Relaxed structures: Ti2Pt9Zn

One point defect at a time was put into Ti2Pt9Zn: Ti vacancy; Pt vacancy (site 1 of 4); Pt vacancy (site 2 of 4). The perfect cell has 24 atoms. Its lattice was held, and the atoms relaxed.

Ti2Pt9Zn (P4/mmm), relaxed in r2SCAN:
{"group": "P4/mmm", "cell": {"a": 3.914, "c": 11.697}, "sites": [["Pt", "1c", 0.5, 0.5, 0], ["Pt", "2e", 0, 0.5, 0.5], ["Pt", "2h", 0.5, 0.5, 0.3341], ["Pt", "4i", 0, 0.5, 0.169], ["Ti", "2g", 0, 0, 0.3272], ["Zn", "1a", 0, 0, 0]]}

Ti2Pt9Zn (P4/mmm), relaxed in r2SCAN+D3(BJ)-ATM:
{"group": "P4/mmm", "cell": {"a": 3.907, "c": 11.674}, "sites": [["Pt", "1c", 0.5, 0.5, 0], ["Pt", "2e", 0, 0.5, 0.5], ["Pt", "2h", 0.5, 0.5, 0.3341], ["Pt", "4i", 0, 0.5, 0.1689], ["Ti", "2g", 0, 0, 0.3273], ["Zn", "1a", 0, 0, 0]]}

A neutral Ti vacancy in Ti2Pt9Zn (P4/mmm), 24-atom cell, relaxed in r2SCAN:
{"group": "I4mm", "cell": {"a": 5.536, "c": 23.393}, "sites": [["Pt", "4b", 0, 0.5, 0.0004], ["Pt", "4b", 0, 0.5, 0.1672], ["Pt", "4b", 0, 0.5, 0.3325], ["Pt", "8c", 0.2493, 0.2493, 0.0856], ["Pt", "8c", 0.2499, 0.2499, 0.2492], ["Pt", "8c", 0.2499, 0.2499, 0.4155], ["Ti", "2a", 0, 0, 0.3353], ["Ti", "2a", 0, 0, 0.6635], ["Ti", "2a", 0, 0, 0.8313], ["Zn", "2a", 0, 0, 0.0014], ["Zn", "2a", 0, 0, 0.5038]]}

A neutral Ti vacancy in Ti2Pt9Zn (P4/mmm), 24-atom cell, relaxed in PBEsol:
{"group": "I4mm", "cell": {"a": 5.505, "c": 23.274}, "sites": [["Pt", "4b", 0, 0.5, 0.0004], ["Pt", "4b", 0, 0.5, 0.1671], ["Pt", "4b", 0, 0.5, 0.3325], ["Pt", "8c", 0.2491, 0.2491, 0.0856], ["Pt", "8c", 0.2497, 0.2497, 0.2491], ["Pt", "8c", 0.2498, 0.2498, 0.4155], ["Ti", "2a", 0, 0, 0.335], ["Ti", "2a", 0, 0, 0.6637], ["Ti", "2a", 0, 0, 0.8314], ["Zn", "2a", 0, 0, 0.0014], ["Zn", "2a", 0, 0, 0.5037]]}

A neutral Ti vacancy in Ti2Pt9Zn (P4/mmm), 24-atom cell, relaxed in r2SCAN+D3(BJ)-ATM:
{"group": "I4mm", "cell": {"a": 5.525, "c": 23.349}, "sites": [["Pt", "4b", 0, 0.5, 0.0004], ["Pt", "4b", 0, 0.5, 0.1671], ["Pt", "4b", 0, 0.5, 0.3325], ["Pt", "8c", 0.2491, 0.2491, 0.0856], ["Pt", "8c", 0.2497, 0.2497, 0.2491], ["Pt", "8c", 0.2499, 0.2499, 0.4155], ["Ti", "2a", 0, 0, 0.3352], ["Ti", "2a", 0, 0, 0.6635], ["Ti", "2a", 0, 0, 0.8313], ["Zn", "2a", 0, 0, 0.0014], ["Zn", "2a", 0, 0, 0.5038]]}

A neutral Pt vacancy (site 1 of 4) in Ti2Pt9Zn (P4/mmm), 24-atom cell, relaxed in r2SCAN:
{"group": "I4/mmm", "cell": {"a": 5.536, "c": 23.393}, "sites": [["Pt", "2b", 0, 0, 0.5], ["Pt", "4e", 0, 0, 0.1656], ["Pt", "4e", 0, 0, 0.3326], ["Pt", "8f", 0.25, 0.25, 0.25], ["Pt", "16m", 0.2491, 0.2491, 0.0831], ["Ti", "8g", 0, 0.5, 0.1622], ["Zn", "4c", 0, 0.5, 0]]}

A neutral Pt vacancy (site 1 of 4) in Ti2Pt9Zn (P4/mmm), 24-atom cell, relaxed in PBEsol:
{"group": "I4/mmm", "cell": {"a": 5.505, "c": 23.274}, "sites": [["Pt", "2b", 0, 0, 0.5], ["Pt", "4e", 0, 0, 0.1656], ["Pt", "4e", 0, 0, 0.3328], ["Pt", "8f", 0.25, 0.25, 0.25], ["Pt", "16m", 0.2492, 0.2492, 0.0831], ["Ti", "8g", 0, 0.5, 0.1625], ["Zn", "4c", 0, 0.5, 0]]}

A neutral Pt vacancy (site 1 of 4) in Ti2Pt9Zn (P4/mmm), 24-atom cell, relaxed in r2SCAN+D3(BJ)-ATM:
{"group": "I4/mmm", "cell": {"a": 5.525, "c": 23.349}, "sites": [["Pt", "2b", 0, 0, 0.5], ["Pt", "4e", 0, 0, 0.1656], ["Pt", "4e", 0, 0, 0.3327], ["Pt", "8f", 0.25, 0.25, 0.25], ["Pt", "16m", 0.249, 0.249, 0.0829], ["Ti", "8g", 0, 0.5, 0.1622], ["Zn", "4c", 0, 0.5, 0]]}

A neutral Pt vacancy (site 2 of 4) in Ti2Pt9Zn (P4/mmm), 24-atom cell, relaxed in r2SCAN:
{"group": "Fmmm", "cell": {"a": 7.828, "b": 7.828, "c": 23.393}, "sites": [["Pt", "4b", 0, 0, 0.5], ["Pt", "8c", 0, 0.25, 0.25], ["Pt", "8e", 0.25, 0.25, 0], ["Pt", "8i", 0, 0, 0.1642], ["Pt", "8i", 0, 0, 0.3346], ["Pt", "16j", 0.25, 0.25, 0.1638], ["Pt", "16m", 0, 0.2452, 0.0811], ["Ti", "16n", 0.2469, 0, 0.0849], ["Zn", "8d", 0.25, 0, 0.25]]}

A neutral Pt vacancy (site 2 of 4) in Ti2Pt9Zn (P4/mmm), 24-atom cell, relaxed in PBEsol:
{"group": "Fmmm", "cell": {"a": 7.785, "b": 7.785, "c": 23.274}, "sites": [["Pt", "4b", 0, 0, 0.5], ["Pt", "8c", 0, 0.25, 0.25], ["Pt", "8e", 0.25, 0.25, 0], ["Pt", "8i", 0, 0, 0.1642], ["Pt", "8i", 0, 0, 0.3347], ["Pt", "16j", 0.25, 0.25, 0.164], ["Pt", "16m", 0, 0.2461, 0.0813], ["Ti", "16n", 0.2467, 0, 0.0846], ["Zn", "8d", 0.25, 0, 0.25]]}

A neutral Pt vacancy (site 2 of 4) in Ti2Pt9Zn (P4/mmm), 24-atom cell, relaxed in r2SCAN+D3(BJ)-ATM:
{"group": "Fmmm", "cell": {"a": 7.814, "b": 7.814, "c": 23.349}, "sites": [["Pt", "4b", 0, 0, 0.5], ["Pt", "8c", 0, 0.25, 0.25], ["Pt", "8e", 0.25, 0.25, 0], ["Pt", "8i", 0, 0, 0.1643], ["Pt", "8i", 0, 0, 0.3347], ["Pt", "16j", 0.25, 0.25, 0.1639], ["Pt", "16m", 0, 0.2448, 0.0811], ["Ti", "16n", 0.2466, 0, 0.0848], ["Zn", "8d", 0.25, 0, 0.25]]}
